Relaxed structures: LiCl

In LiCl, every Cl atom was replaced by F, Br or I. Each began in the structure of LiCl, and the atoms and the lattice relaxed within its symmetry.

LiCl (I4/mmm), relaxed in LDA (GPAW):
{"group": "I4/mmm", "cell": {"a": 3.418, "c": 12.626}, "sites": [["Cl", "4e", 0, 0, 0.3561], ["Li", "4e", 0, 0, 0.1651]]}

LiCl (I4/mmm), relaxed in r2SCAN+rVV10 (VASP):
{"group": "I4/mmm", "cell": {"a": 3.469, "c": 13.011}, "sites": [["Cl", "4e", 0, 0, 0.3543], ["Li", "4e", 0, 0, 0.1664]]}

LiF (I4/mmm), relaxed in rev-vdW-DF2 (Quantum ESPRESSO) (doubtful):
{"group": "I4/mmm", "cell": {"a": 2.756, "c": 11.257}, "sites": [["F", "4e", 0, 0, 0.3444], ["Li", "4e", 0, 0, 0.162]]}

LiF (I4/mmm), relaxed in r2SCAN+rVV10 (VASP):
{"group": "I4/mmm", "cell": {"a": 2.712, "c": 10.65}, "sites": [["F", "4e", 0, 0, 0.3471], ["Li", "4e", 0, 0, 0.16]]}

LiF (I4/mmm), relaxed in LDA (SIESTA):
{"group": "I4/mmm", "cell": {"a": 2.69, "c": 10.424}, "sites": [["F", "4e", 0, 0, 0.3473], ["Li", "4e", 0, 0, 0.1586]]}

LiBr (I4/mmm), relaxed in rev-vdW-DF2 (Quantum ESPRESSO):
{"group": "I4/mmm", "cell": {"a": 3.746, "c": 13.898}, "sites": [["Br", "4e", 0, 0, 0.3571], ["Li", "4e", 0, 0, 0.1688]]}

LiBr (I4/mmm), relaxed in r2SCAN+rVV10 (VASP):
{"group": "I4/mmm", "cell": {"a": 3.719, "c": 13.842}, "sites": [["Br", "4e", 0, 0, 0.3565], ["Li", "4e", 0, 0, 0.1685]]}

LiBr (I4/mmm), relaxed in LDA (SIESTA):
{"group": "I4/mmm", "cell": {"a": 3.648, "c": 13.212}, "sites": [["Br", "4e", 0, 0, 0.3601], ["Li", "4e", 0, 0, 0.1672]]}

LiI (I4/mmm), relaxed in rev-vdW-DF2 (Quantum ESPRESSO):
{"group": "I4/mmm", "cell": {"a": 4.097, "c": 15.121}, "sites": [["I", "4e", 0, 0, 0.3594], ["Li", "4e", 0, 0, 0.1725]]}

LiI (I4/mmm), relaxed in LDA (GPAW):
{"group": "I4/mmm", "cell": {"a": 3.998, "c": 14.782}, "sites": [["I", "4e", 0, 0, 0.3597], ["Li", "4e", 0, 0, 0.1729]]}

LiI (I4/mmm), relaxed in r2SCAN+rVV10 (VASP):
{"group": "I4/mmm", "cell": {"a": 4.084, "c": 15.043}, "sites": [["I", "4e", 0, 0, 0.3589], ["Li", "4e", 0, 0, 0.1714]]}

LiBr (I4/mmm), held on the lattice of LiCl, relaxed in rev-vdW-DF2 (Quantum ESPRESSO) (doubtful):
{"group": "I4/mmm", "cell": {"a": 3.502, "c": 13.129}, "sites": [["Br", "4e", 0, 0, 0.365], ["Li", "4e", 0, 0, 0.168]]}

LiBr (I4/mmm), held on the lattice of LiCl, relaxed in r2SCAN+rVV10 (VASP):
{"group": "I4/mmm", "cell": {"a": 3.469, "c": 12.988}, "sites": [["Br", "4e", 0, 0, 0.3651], ["Li", "4e", 0, 0, 0.1689]]}

LiBr (I4/mmm), held on the lattice of LiCl, relaxed in LDA (SIESTA):
{"group": "I4/mmm", "cell": {"a": 3.418, "c": 12.441}, "sites": [["Br", "4e", 0, 0, 0.367], ["Li", "4e", 0, 0, 0.1667]]}
